Relaxed structures: WPd3

The outermost plane of Pd on both faces of a (100) film of WPd3 was replaced by Ni, Pt or Au. The film has 16 atoms in its cell. They relaxed, at the in-plane lattice that an earlier step gave it.

A (100) film of WPd3, about 9 Å thick ({0001} on the underlying hexagonal axes), relaxed in PBEsol:
16
Lattice="5.3811 0 0 0 4.7849 0 0 0 19.7833" pbc="T T F"
Pd 0 0.778 6.493
Pd 1.353 3.207 6.51
Pd 4.028 3.207 6.51
W 2.691 0.74 6.674
W 0 4.028 8.666
Pd 1.34 1.625 8.775
Pd 4.041 1.625 8.775
Pd 2.691 4.088 8.799
Pd 0 0.696 10.985
Pd 1.351 3.16 11.009
Pd 4.031 3.16 11.009
W 2.691 0.757 11.117
W 0 4.045 13.109
Pd 1.338 1.578 13.273
Pd 4.044 1.578 13.273
Pd 2.691 4.007 13.29

A (100) film of WPd3, about 9 Å thick ({0001} on the underlying hexagonal axes), relaxed in r2SCAN:
16
Lattice="5.3811 0 0 0 4.7849 0 0 0 19.7833" pbc="T T F"
Pd 0 0.778 6.452
Pd 1.354 3.208 6.464
Pd 4.027 3.208 6.464
W 2.691 0.739 6.657
W 0 4.034 8.64
Pd 1.339 1.632 8.761
Pd 4.043 1.632 8.761
Pd 2.691 4.093 8.794
Pd 0 0.691 10.989
Pd 1.352 3.153 11.022
Pd 4.029 3.153 11.022
W 2.691 0.751 11.143
W 0 4.045 13.126
Pd 1.336 1.577 13.32
Pd 4.045 1.577 13.32
Pd 2.691 4.007 13.331

A (100) film of WPd3, about 9 Å thick ({0001} on the underlying hexagonal axes), with Ni for the outermost Pd, relaxed in PBEsol:
16
Lattice="5.3811 0 0 0 4.7849 0 0 0 19.7979" pbc="T T F"
Ni 0 0.679 6.666
W 2.691 0.655 6.746
Ni 1.381 3.313 6.688
Ni 4 3.313 6.688
W 0 4.039 8.592
Pd 1.332 1.672 8.73
Pd 4.049 1.672 8.73
Pd 2.691 4.097 8.887
Pd 0 0.688 10.911
Pd 1.359 3.113 11.068
Pd 4.022 3.113 11.068
W 2.691 0.745 11.206
Ni 1.31 1.472 13.11
Ni 4.072 1.472 13.11
W 0 4.13 13.052
Ni 2.691 4.106 13.132

A (100) film of WPd3, about 9 Å thick ({0001} on the underlying hexagonal axes), with Ni for the outermost Pd, relaxed in r2SCAN:
16
Lattice="5.3811 0 0 0 4.7849 0 0 0 19.7979" pbc="T T F"
Ni 0 0.691 6.602
Ni 1.394 3.323 6.629
Ni 3.987 3.323 6.629
W 2.691 0.651 6.743
W 0 4.062 8.498
Pd 1.33 1.708 8.698
Pd 4.051 1.708 8.698
Pd 2.691 4.136 8.946
Pd 0 0.649 10.852
Pd 1.361 3.077 11.1
Pd 4.02 3.077 11.1
W 2.691 0.722 11.3
W 0 4.134 13.055
Ni 1.296 1.461 13.169
Ni 4.085 1.461 13.169
Ni 2.691 4.094 13.196

A (100) film of WPd3, about 9 Å thick ({0001} on the underlying hexagonal axes), with Pt for the outermost Pd, relaxed in PBEsol:
16
Lattice="5.3811 0 0 0 4.7849 0 0 0 19.7979" pbc="T T F"
Pt 0 0.787 6.507
Pt 1.348 3.22 6.487
Pt 4.033 3.22 6.487
W 2.691 0.774 6.65
W 0 4.025 8.647
Pd 1.346 1.619 8.8
Pd 4.035 1.619 8.8
Pd 2.691 4.097 8.804
Pd 0 0.688 10.994
Pd 1.344 3.166 10.998
Pd 4.037 3.166 10.998
W 2.691 0.76 11.151
W 0 4.011 13.148
Pt 1.343 1.565 13.311
Pt 4.039 1.565 13.311
Pt 2.691 3.997 13.291

A (100) film of WPd3, about 9 Å thick ({0001} on the underlying hexagonal axes), with Pt for the outermost Pd, relaxed in r2SCAN:
16
Lattice="5.3811 0 0 0 4.7849 0 0 0 19.7979" pbc="T T F"
Pt 1.349 3.224 6.436
Pt 4.033 3.224 6.436
Pt 0 0.791 6.47
W 2.691 0.778 6.636
W 0 4.028 8.608
Pd 1.345 1.624 8.791
Pd 4.036 1.624 8.791
Pd 2.691 4.102 8.802
Pd 0 0.683 10.996
Pd 1.345 3.161 11.007
Pd 4.036 3.161 11.007
W 2.691 0.757 11.19
W 0 4.007 13.162
Pt 2.691 3.994 13.328
Pt 1.342 1.561 13.362
Pt 4.039 1.561 13.362

A (100) film of WPd3, about 9 Å thick ({0001} on the underlying hexagonal axes), with Au for the outermost Pd, relaxed in PBEsol:
16
Lattice="5.3811 0 0 0 4.7849 0 0 0 19.7979" pbc="T T F"
Au 0 0.703 6.338
Au 1.372 3.099 6.321
Au 4.009 3.099 6.321
W 2.691 0.694 6.623
Pd 1.346 1.621 8.763
Pd 4.035 1.621 8.763
W 0 4.009 8.779
Pd 2.691 4.068 8.807
Pd 0 0.717 10.991
W 2.691 0.776 11.019
Pd 1.345 3.164 11.035
Pd 4.036 3.164 11.035
W 0 4.091 13.175
Au 1.318 1.686 13.477
Au 4.063 1.686 13.477
Au 2.691 4.082 13.46

A (100) film of WPd3, about 9 Å thick ({0001} on the underlying hexagonal axes), with Au for the outermost Pd, relaxed in r2SCAN:
16
Lattice="5.3811 0 0 0 4.7849 0 0 0 19.7979" pbc="T T F"
Au 0 0.678 6.272
Au 1.372 3.073 6.254
Au 4.009 3.073 6.254
W 2.691 0.671 6.604
Pd 1.343 1.62 8.748
Pd 4.038 1.62 8.748
W 0 4.008 8.773
Pd 2.691 4.063 8.796
Pd 0 0.721 11.001
W 2.691 0.777 11.025
Pd 1.347 3.165 11.05
Pd 4.034 3.165 11.05
W 0 4.114 13.194
Au 1.318 1.712 13.544
Au 4.063 1.712 13.544
Au 2.691 4.107 13.526
